Relaxed structures: YSc2N3

A uniaxial stress strained YSc2N3 along [010]. Positive strain is tensile. Indices refer to the conventional cell of the ordered crystal (Cmcm). On the hexagonal axes of the simpler crystal in which Sc and Y aren't told apart, [010] is of the type <10-10>. The atoms and the rest of the lattice relaxed, so that the only stress is the imposed one.

YSc2N3 (Cmcm), -0.75% uniaxial strain along [010], relaxed in PBE:
{"group": "Cmcm", "cell": {"a": 11.55, "b": 6.547, "c": 4.681}, "sites": [["N", "4c", 0, 0.3142, 0.25], ["N", "8g", 0.1751, 0.1597, 0.75], ["Sc", "8g", 0.1707, 0.1639, 0.25], ["Y", "4c", 0, 0.3233, 0.75]]}

YSc2N3 (Cmcm), -1.5% uniaxial strain along [010], relaxed in PBE:
{"group": "Cmcm", "cell": {"a": 11.615, "b": 6.497, "c": 4.683}, "sites": [["N", "4c", 0, 0.3136, 0.25], ["N", "8g", 0.175, 0.1605, 0.75], ["Sc", "8g", 0.1708, 0.1648, 0.25], ["Y", "4c", 0, 0.322, 0.75]]}

YSc2N3 (Cmcm), -2.25% uniaxial strain along [010], relaxed in PBE:
{"group": "Cmcm", "cell": {"a": 11.683, "b": 6.448, "c": 4.685}, "sites": [["N", "4c", 0, 0.3129, 0.25], ["N", "8g", 0.175, 0.1613, 0.75], ["Sc", "8g", 0.1708, 0.1658, 0.25], ["Y", "4c", 0, 0.3206, 0.75]]}

YSc2N3 (Cmcm), -2.25% uniaxial strain along [010], other dimensions held, relaxed in PBE:
{"group": "Cmcm", "cell": {"a": 11.485, "b": 6.448, "c": 4.678}, "sites": [["N", "4c", 0, 0.3136, 0.25], ["N", "8g", 0.175, 0.1603, 0.75], ["Sc", "8g", 0.1705, 0.1648, 0.25], ["Y", "4c", 0, 0.3227, 0.75]]}
